Relaxed structures: ScTaV2Re2

Hydrostatic pressure was applied to ScTaV2Re2. The atoms and the lattice relaxed at each pressure.

ScTaV2Re2 (Imm2), at 4 GPa, relaxed in PBEsol (VASP):
{"group": "Imm2", "cell": {"a": 5.051, "b": 5.127, "c": 7.166}, "sites": [["Re", "4d", 0, 0.2501, 0.8757], ["Sc", "2a", 0, 0, 0.5002], ["Ta", "2b", 0, 0.5, 0.2485], ["V", "4c", 0.2493, 0.5, 0.625]]}

ScTaV2Re2 (Imm2), at 8 GPa, relaxed in PBEsol (VASP):
{"group": "Imm2", "cell": {"a": 5.018, "b": 5.106, "c": 7.128}, "sites": [["Re", "4d", 0, 0.2501, 0.8756], ["Sc", "2a", 0, 0, 0.5002], ["Ta", "2b", 0, 0.5, 0.2486], ["V", "4c", 0.2494, 0.5, 0.625]]}

ScTaV2Re2 (Imm2), at 12 GPa, relaxed in PBEsol (VASP):
{"group": "Imm2", "cell": {"a": 4.987, "b": 5.086, "c": 7.094}, "sites": [["Re", "4d", 0, 0.2501, 0.8756], ["Sc", "2a", 0, 0, 0.5002], ["Ta", "2b", 0, 0.5, 0.2487], ["V", "4c", 0.2494, 0.5, 0.625]]}
